Relaxed structures: BaPdAg2

Films of BaPdAg2 with (11-20) faces were cut to different thicknesses. Each has the bulk's composition, and bare surfaces. Indices refer to the conventional cell of the ordered crystal (R-3m). The in-plane lattice was held at the bulk's, and all atoms relaxed.

BaPdAg2 (R-3m), relaxed in PBEsol (GPAW):
{"group": "R-3m", "cell": {"a": 4.63, "c": 16.262}, "sites": [["Ag", "6c", 0, 0, 0.196], ["Ba", "3a", 0, 0, 0], ["Pd", "3b", 0, 0, 0.5]]}

The (11-20) surface of BaPdAg2 (R-3m), 4.6 Å film, relaxed in r2SCAN (VASP):
8
Lattice="7.7019 -0.0233 0 -1.9888 5.7819 0 0 0 15.3148" pbc="T T F"
Ba 2.857 2.879 6.101
Ag 6.355 0.605 6.406
Ag -0.642 5.154 6.406
Pd 3.851 -0.012 7.313
Pd -0.994 2.891 8.002
Ag 4.203 2.251 8.909
Ag 1.51 3.507 8.909
Ba 0 0 9.213

The (11-20) surface of BaPdAg2 (R-3m), 4.6 Å film, relaxed in PBEsol (GPAW):
8
Lattice="7.6137 -0.0219 0 -1.9652 5.7154 0 0 0 15.3148" pbc="T T F"
Ba 2.824 2.847 6.104
Ag 6.286 0.573 6.432
Ag -0.637 5.121 6.432
Pd 3.807 -0.011 7.36
Pd -0.983 2.858 7.955
Ag 4.152 2.252 8.883
Ag 1.497 3.441 8.883
Ba 0 0 9.211

The (11-20) surface of BaPdAg2 (R-3m), 6.9 Å film, relaxed in r2SCAN (VASP):
12
Lattice="7.7019 -0.0233 0 -1.9888 5.7819 0 0 0 17.6297" pbc="T T F"
Ba 2.857 2.879 6.404
Ag 5.162 0.618 6.506
Ag 0.551 5.141 6.506
Pd -0.994 2.891 6.571
Ba 0 0 8.815
Pd 3.851 -0.012 8.815
Ag 5.326 2.314 8.815
Ag 0.387 3.445 8.815
Ag 5.162 0.618 11.124
Pd -0.994 2.891 11.058
Ag 0.551 5.141 11.124
Ba 2.857 2.879 11.225

The (11-20) surface of BaPdAg2 (R-3m), 6.9 Å film, relaxed in PBEsol (GPAW):
12
Lattice="7.6137 -0.0219 0 -1.9652 5.7154 0 0 0 17.6297" pbc="T T F"
Ag 5.105 0.606 6.527
Ba 2.824 2.847 6.473
Ag 0.544 5.087 6.527
Pd -0.983 2.858 6.576
Ba 0 0 8.815
Pd 3.807 -0.011 8.815
Ag 5.283 2.283 8.815
Ag 0.366 3.41 8.815
Ag 5.105 0.606 11.103
Pd -0.983 2.858 11.054
Ag 0.544 5.087 11.103
Ba 2.824 2.847 11.157

The (11-20) surface of BaPdAg2 (R-3m), 9.3 Å film, relaxed in r2SCAN (VASP):
16
Lattice="7.7019 -0.0233 0 -1.9888 5.7819 0 0 0 19.9445" pbc="T T F"
Ag 5.163 0.631 6.458
Ba 2.857 2.879 6.494
Ag 0.55 5.128 6.458
Pd -0.994 2.891 6.593
Ba 0 0 8.655
Pd 3.851 -0.012 8.749
Ag 5.375 2.281 8.858
Ag 0.338 3.478 8.858
Ag 5.183 0.575 11.087
Ag 0.53 5.183 11.087
Pd -0.994 2.891 11.196
Ba 2.857 2.879 11.29
Pd 3.851 -0.012 13.351
Ba 0 0 13.45
Ag 5.396 2.225 13.486
Ag 0.317 3.533 13.486

The (11-20) surface of BaPdAg2 (R-3m), 9.3 Å film, relaxed in PBEsol (GPAW):
16
Lattice="7.6137 -0.0219 0 -1.9652 5.7154 0 0 0 19.9445" pbc="T T F"
Ag 5.107 0.618 6.495
Ag 0.541 5.075 6.495
Ba 2.824 2.847 6.568
Pd -0.983 2.858 6.613
Ba 0 0 8.686
Pd 3.807 -0.011 8.762
Ag 5.322 2.252 8.865
Ag 0.326 3.441 8.865
Ag 5.116 0.573 11.08
Ag 0.533 5.121 11.08
Pd -0.983 2.858 11.182
Ba 2.824 2.847 11.259
Pd 3.807 -0.011 13.331
Ba 0 0 13.376
Ag 5.331 2.207 13.449
Ag 0.318 3.487 13.449
